Crystal record: NiMoAlB2 (C2/m)

This crystal was derived from Fe2AlB2 (Cmmm) by replacing Fe by Ni, then replacing 50% of the Ni by Mo in an ordered pattern.

VASP relaxed the cell in r2SCAN, with PBE PAW potentials (B, Al, Ni, Mo_sv), a 520 eV cutoff, Gaussian smearing of 0.1 eV. A copy was also relaxed with SOGGA (VASP).

Computing times, on virtual CPUs of a shared Intel Xeon server
Method | k-points | One run
r2SCAN (VASP) | 8×8×6 | not given
r2SCAN (GPAW) | 8×8×6 | 6.5 min on 8 CPUs
SOGGA (VASP) | 8×8×6 | not given
One run is the wall time to compute the 10-atom cell from scratch, at fixed geometry with those k-points, plus any analysis of its bands, orbitals and charges, which differs between methods.

The properties listed below are for a state with no moment on Ni. SOGGA is a GGA for solids, which keeps the gradient expansion to second order. The density of states is a broadened average over interpolated bands, and can be 20% or more from the value at the Fermi level itself.

Property | r2SCAN | SOGGA
Formation energy (eV/atom) | −0.206 | −0.249
Volume per atom (Å³) | 10.52 | 10.33
Density of states within 0.4 eV of E_F (states/eV per atom) | 0.34 | 0.38

It has no band gap in r2SCAN, and the states at the Fermi level are mainly Mo d and Ni d. The machine-learned potential SevenNet-l3i5 has no result, as it relaxes the crystal to another structure.

The crystal is monoclinic (C2/m). Its primitive cell in extended XYZ format, in Å:
10
Lattice="-3.2684 -0.1815 -2.8843 3.2684 0.1815 -2.8843 -1.9704 -5.6879 0" pbc="T T T"
B -1.77 -2.502 -4.393
B -1.77 -2.502 -1.376
B -0.2 -3.186 -4.26
B -0.2 -3.186 -1.508
Al -1.634 -0.091 -1.63
Al -1.634 -0.091 -4.139
Mo -1.868 -4.131 -2.884
Mo -3.371 -1.738 -2.884
Ni 0.901 -4.196 -2.884
Ni 0.397 -1.31 -2.884